Relaxed structures: BeS

In BeS, one S atom in 27 was replaced by Ge or Sb. All runs used one cell of 54 atoms, in which the atoms and the lattice relaxed.

BeS (F-43m), relaxed in r2SCAN+rVV10:
{"group": "F-43m", "cell": {"a": 4.858}, "sites": [["Be", "4a", 0, 0, 0], ["S", "4d", 0.25, 0.25, 0.75]]}

BeS (F-43m), relaxed in r2SCANh:
{"group": "F-43m", "cell": {"a": 4.863}, "sites": [["Be", "4a", 0, 0, 0], ["S", "4d", 0.25, 0.25, 0.75]]}

Ge substituting for S in BeS (F-43m), 1 in 27, spin-polarized, relaxed in r2SCAN:
{"group": "F-43m", "cell": {"a": 14.653}, "sites": [["Be", "4a", 0, 0, 0], ["Be", "16e", 0.1605, 0.1605, 0.6605], ["Be", "16e", 0.1666, 0.1666, 0.3334], ["Be", "24f", 0, 0, 0.3333], ["Be", "48h", 0.0003, 0.1668, 0.1668], ["Ge", "4d", 0.25, 0.25, 0.75], ["S", "16e", 0.0833, 0.0833, 0.4167], ["S", "16e", 0.0834, 0.0834, 0.0834], ["S", "24g", 0.0834, 0.25, 0.25], ["S", "48h", 0.0824, 0.0824, 0.7502]]}

Ge substituting for S in BeS (F-43m), 1 in 27, spin-polarized, relaxed in PBEsol:
{"group": "F-43m", "cell": {"a": 14.559}, "sites": [["Be", "4a", 0, 0, 0], ["Be", "16e", 0.1604, 0.1604, 0.6604], ["Be", "16e", 0.1666, 0.1666, 0.3334], ["Be", "24f", 0, 0, 0.3333], ["Be", "48h", 0.0002, 0.1668, 0.1668], ["Ge", "4d", 0.25, 0.25, 0.75], ["S", "16e", 0.0833, 0.0833, 0.4167], ["S", "16e", 0.0834, 0.0834, 0.0834], ["S", "24g", 0.0834, 0.25, 0.25], ["S", "48h", 0.0824, 0.0824, 0.7503]]}

Ge substituting for S in BeS (F-43m), 1 in 27, spin-polarized, relaxed in r2SCAN+rVV10:
{"group": "F-43m", "cell": {"a": 14.621}, "sites": [["Be", "4a", 0, 0, 0], ["Be", "16e", 0.1605, 0.1605, 0.6605], ["Be", "16e", 0.1666, 0.1666, 0.3334], ["Be", "24f", 0, 0, 0.3333], ["Be", "48h", 0.0003, 0.1668, 0.1668], ["Ge", "4d", 0.25, 0.25, 0.75], ["S", "16e", 0.0833, 0.0833, 0.4167], ["S", "16e", 0.0834, 0.0834, 0.0834], ["S", "24g", 0.0834, 0.25, 0.25], ["S", "48h", 0.0824, 0.0824, 0.7502]]}

Ge substituting for S in BeS (F-43m), 1 in 27, spin-polarized, relaxed in HSE06:
{"group": "F-43m", "cell": {"a": 14.606}, "sites": [["Be", "4a", 0, 0, 0], ["Be", "16e", 0.1601, 0.1601, 0.6601], ["Be", "16e", 0.1666, 0.1666, 0.3334], ["Be", "24f", 0, 0, 0.3333], ["Be", "48h", 0.0003, 0.1668, 0.1668], ["Ge", "4d", 0.25, 0.25, 0.75], ["S", "16e", 0.0833, 0.0833, 0.4167], ["S", "16e", 0.0834, 0.0834, 0.0834], ["S", "24g", 0.0834, 0.25, 0.25], ["S", "48h", 0.0823, 0.0823, 0.7502]]}

Sb substituting for S in BeS (F-43m), 1 in 27, spin-polarized, relaxed in r2SCAN:
{"group": "F-43m", "cell": {"a": 14.697}, "sites": [["Be", "4a", 0, 0, 0], ["Be", "16e", 0.1579, 0.1579, 0.6579], ["Be", "16e", 0.1666, 0.1666, 0.3334], ["Be", "24f", 0, 0, 0.3333], ["Be", "48h", 0.0004, 0.1668, 0.1668], ["S", "16e", 0.0833, 0.0833, 0.4167], ["S", "16e", 0.0834, 0.0834, 0.0834], ["S", "24g", 0.0835, 0.25, 0.25], ["S", "48h", 0.0814, 0.0814, 0.7501], ["Sb", "4d", 0.25, 0.25, 0.75]]}

Sb substituting for S in BeS (F-43m), 1 in 27, spin-polarized, relaxed in PBEsol:
{"group": "F-43m", "cell": {"a": 14.6}, "sites": [["Be", "4a", 0, 0, 0], ["Be", "16e", 0.1577, 0.1577, 0.6577], ["Be", "16e", 0.1666, 0.1666, 0.3334], ["Be", "24f", 0, 0, 0.3334], ["Be", "48h", 0.0004, 0.1668, 0.1668], ["S", "16e", 0.0833, 0.0833, 0.4167], ["S", "16e", 0.0834, 0.0834, 0.0834], ["S", "24g", 0.0835, 0.25, 0.25], ["S", "48h", 0.0814, 0.0814, 0.7502], ["Sb", "4d", 0.25, 0.25, 0.75]]}

Sb substituting for S in BeS (F-43m), 1 in 27, spin-polarized, relaxed in r2SCAN+rVV10:
{"group": "F-43m", "cell": {"a": 14.665}, "sites": [["Be", "4a", 0, 0, 0], ["Be", "16e", 0.1578, 0.1578, 0.6578], ["Be", "16e", 0.1666, 0.1666, 0.3334], ["Be", "24f", 0, 0, 0.3333], ["Be", "48h", 0.0004, 0.1668, 0.1668], ["S", "16e", 0.0833, 0.0833, 0.4167], ["S", "16e", 0.0834, 0.0834, 0.0834], ["S", "24g", 0.0835, 0.25, 0.25], ["S", "48h", 0.0814, 0.0814, 0.7501], ["Sb", "4d", 0.25, 0.25, 0.75]]}
